Relaxed structures: SiS2

In SiS2, one Si atom in 12 (site 2 of 3) was replaced by Cr or Fe. All runs used one cell of 36 atoms, in which the atoms and the lattice relaxed.

SiS2 (P21/c), relaxed in PBEsol (Quantum ESPRESSO):
{"group": "P2_1/c", "cell": {"a": 7.341, "b": 7.537, "c": 14.662, "beta": 102.33}, "sites": [["S", "4e", 0.0835, 0.1269, 0.9219], ["S", "4e", 0.0867, 0.6118, 0.9058], ["S", "4e", 0.2278, 0.6222, 0.235], ["S", "4e", 0.2606, 0.139, 0.2501], ["S", "4e", 0.4107, 0.1325, 0.5831], ["S", "4e", 0.4173, 0.6146, 0.5764], ["Si", "4e", 0.0579, 0.1397, 0.3363], ["Si", "4e", 0.1998, 0.1284, 0.6648], ["Si", "4e", 0.3656, 0.1301, 0.0007]]}

Cr substituting for Si (site 2 of 3) in SiS2 (P21/c), 1 in 12, spin-polarized, relaxed in PBEsol (Quantum ESPRESSO):
36
Lattice="7.3273 0.0011 -0.0281 0.0011 7.4919 0.0128 -3.1159 0.0257 14.509" pbc="T T T"
Si 2.669 0.986 0.023
Si 4.647 6.528 -0.006
S 2.821 6.63 1.111
S 6.468 6.552 1.127
S 2.748 2.772 1.208
S 6.393 2.909 1.363
Si 0.954 2.79 2.393
Si 6.387 4.801 2.364
S 0.94 4.675 3.402
S 1.143 1.036 3.612
S 4.636 4.786 3.61
S 4.84 0.926 3.812
Si 4.821 6.534 4.837
Si -0.61 1.05 4.855
S -0.624 6.654 5.877
S 3.029 6.515 6.025
S -0.672 2.807 6.082
S 2.991 2.896 6.111
Si 1.151 2.755 7.211
Si 3.112 4.73 7.212
S 1.279 4.589 8.319
S 1.204 0.969 8.4
S 4.918 4.696 8.364
S 4.817 0.838 8.601
Cr -0.585 1.001 9.636
Si 4.821 6.445 9.612
S -0.639 6.554 10.656
S 3.068 6.484 10.862
S -0.44 2.719 10.961
S 3.271 2.867 11.116
Si 3.245 4.758 12.119
Si -2.194 2.741 12.188
S -2.219 4.638 13.19
S 1.442 4.786 13.291
S 1.383 0.912 13.42
S -2.276 0.981 13.416

Fe substituting for Si (site 2 of 3) in SiS2 (P21/c), 1 in 12, spin-polarized, relaxed in PBEsol (Quantum ESPRESSO):
36
Lattice="7.3338 0.0546 -0.0174 0.0558 7.5526 -0.0019 -3.0964 -0.0248 14.3336" pbc="T T T"
Si 2.694 0.997 0.013
S 6.54 6.628 1.096
S 2.882 6.709 1.101
S 2.784 2.783 1.194
S 6.443 2.987 1.35
Si 6.454 4.883 2.342
Si 0.991 2.8 2.379
S 0.994 4.692 3.379
S 1.163 1.038 3.586
S 4.702 4.892 3.583
S 4.866 0.974 3.789
Si -0.592 1.055 4.829
Si 4.897 6.644 4.803
S -0.558 6.717 5.837
S -0.659 2.82 6.038
S 2.986 2.968 6.011
S 3.094 6.615 5.982
Si 3.134 4.792 7.119
Si 1.176 2.816 7.164
S 1.299 4.682 8.223
S 4.944 4.714 8.266
S 1.265 1.072 8.383
S 4.851 0.817 8.553
Fe -0.591 1.008 9.477
Si 4.81 6.463 9.5
S -0.641 6.698 10.472
S -0.378 2.711 10.7
S 3.056 6.491 10.742
S 3.321 2.858 10.95
Si -2.122 2.694 11.966
Si 3.29 4.746 11.958
S -2.14 4.605 12.952
S 1.421 0.848 13.229
S -2.22 0.947 13.212
S 1.509 4.758 13.161
Si 1.611 6.562 14.319
